Computed properties of InB7N4P4 (Pmm2)

InB7N4P4 was modelled from AlB7N4P4 (Pmm2; itself made from BN by substitution) by replacing Al by In.

VASP relaxed the cell in PBE+D3(BJ), with PBE PAW potentials (B, N, P, In_d), a 520 eV cutoff, Gaussian smearing of 0.02 eV. A copy was also relaxed with the machine-learned potential PET-MAD-S 1.6+D3(BJ).

Computing times, on virtual CPUs of a shared server
Method | k-points | One run
PBE+D3(BJ) (VASP) | 5×4×5 | 4.4 min on 1 CPU
LAK (VASP) | 5×4×5 | 8.6 min on 2 CPUs
PET-MAD-S 1.6+D3(BJ) | n/a | 1.4 s on 1 CPU
One run is the wall time to compute the 16-atom cell from scratch, at fixed geometry with those k-points, plus any analysis of its bands, orbitals and charges, which differs between methods.

A machine-learned potential finds that this structure, once disturbed, distorts and gains at least 61 meV per atom. The formation energy's elemental references include orthorhombic P.

{"space_group": "Pmm2 (No. 25)", "abc_angstrom": [5.962, 6.585, 5.201], "angles": [90, 90, 90], "sites": [["B", "2e", 0.2118, 0, 0.9931], ["B", "2f", 0.2313, 0.5, 0.9596], ["B", "1c", 0.5, 0, 0.5008], ["B", "1d", 0.5, 0.5, 0.5578], ["B", "1a", 0, 0, 0.5701], ["N", "2f", 0.2856, 0.5, 0.6887], ["N", "1b", 0, 0.5, 0.0604], ["N", "1a", 0, 0, 0.8509], ["In", "1b", 0, 0.5, 0.4584], ["P", "1d", 0.5, 0.5, 0.1785], ["P", "1c", 0.5, 0, 0.8465], ["P", "2e", 0.2344, 0, 0.3468]]}

Property | Method and value
Formation energy (eV/atom) | PBE+D3(BJ) gives −0.284, PET-MAD-S 1.6+D3(BJ) gives −0.372
Volume per atom (Å³) | PBE+D3(BJ) gives 12.76, PET-MAD-S 1.6+D3(BJ) gives 12.77

It has no band gap in PBE+D3(BJ). LAK in the program VASP disagrees on the band gap, giving 0.28 eV.

At 0 K, PET-MAD-S 1.6+D3(BJ) finds it unstable, with imaginary vibration at the zone centre (down to 47i cm⁻¹).